Relaxed structures: Na5InS4

Biaxial strain was applied to Na5InS4 in the (010) plane. Positive strain is tensile. Indices refer to the conventional cell of the ordered crystal (P21/m). The atoms and the rest of the lattice relaxed, so that the only stress is the imposed one.

Na5InS4 (P21/m), relaxed in PBEsol (VASP):
{"group": "P2_1/m", "cell": {"a": 6.7, "b": 8.755, "c": 7.807, "beta": 91.07}, "sites": [["In", "2e", 0.3601, 0.25, 0.8234], ["Na", "2a", 0, 0, 0], ["Na", "2e", 0.0261, 0.75, 0.4738], ["Na", "2e", 0.3295, 0.75, 0.8397], ["Na", "4f", 0.3425, 0.0204, 0.335], ["S", "2e", 0.2377, 0.25, 0.12], ["S", "2e", 0.2697, 0.75, 0.179], ["S", "4f", 0.2303, 0.019, 0.6717]]}

Na5InS4 (P21/m), -0.75% biaxial strain in the (010) plane, relaxed in PBEsol (VASP):
{"group": "P2_1/m", "cell": {"a": 6.65, "b": 8.814, "c": 7.748, "beta": 91.07}, "sites": [["In", "2e", 0.359, 0.25, 0.8246], ["Na", "2a", 0, 0, 0], ["Na", "2e", 0.0239, 0.75, 0.4771], ["Na", "2e", 0.3284, 0.75, 0.8378], ["Na", "4f", 0.3416, 0.0188, 0.3345], ["S", "2e", 0.2358, 0.25, 0.1235], ["S", "2e", 0.2684, 0.75, 0.179], ["S", "4f", 0.2292, 0.0197, 0.6729]]}

Na5InS4 (P21/m), +0.75% biaxial strain in the (010) plane, relaxed in PBEsol (VASP):
{"group": "P2_1/m", "cell": {"a": 6.751, "b": 8.699, "c": 7.865, "beta": 91.07}, "sites": [["In", "2e", 0.3611, 0.25, 0.8223], ["Na", "2a", 0, 0, 0], ["Na", "2e", 0.0278, 0.75, 0.4707], ["Na", "2e", 0.3307, 0.75, 0.8415], ["Na", "4f", 0.3433, 0.0217, 0.3354], ["S", "2e", 0.2396, 0.25, 0.1167], ["S", "2e", 0.2709, 0.75, 0.1789], ["S", "4f", 0.2316, 0.0183, 0.6705]]}

Na5InS4 (P21/m), +1.5% biaxial strain in the (010) plane, relaxed in PBEsol (VASP):
{"group": "P2_1/m", "cell": {"a": 6.801, "b": 8.643, "c": 7.924, "beta": 91.07}, "sites": [["In", "2e", 0.362, 0.25, 0.8213], ["Na", "2a", 0, 0, 0], ["Na", "2e", 0.0295, 0.75, 0.468], ["Na", "2e", 0.332, 0.75, 0.8434], ["Na", "4f", 0.344, 0.023, 0.3359], ["S", "2e", 0.2415, 0.25, 0.1136], ["S", "2e", 0.2722, 0.75, 0.1789], ["S", "4f", 0.2328, 0.0176, 0.6694]]}

Na5InS4 (P21/m), +1.5% biaxial strain in the (010) plane, other dimensions held, relaxed in PBEsol (VASP):
{"group": "P2_1/m", "cell": {"a": 6.801, "b": 8.755, "c": 7.924, "beta": 91.07}, "sites": [["In", "2e", 0.3617, 0.25, 0.822], ["Na", "2a", 0, 0, 0], ["Na", "2e", 0.0269, 0.75, 0.4659], ["Na", "2e", 0.3305, 0.75, 0.8417], ["Na", "4f", 0.3434, 0.0218, 0.3348], ["S", "2e", 0.2414, 0.25, 0.115], ["S", "2e", 0.2725, 0.75, 0.1787], ["S", "4f", 0.2336, 0.0192, 0.6707]]}
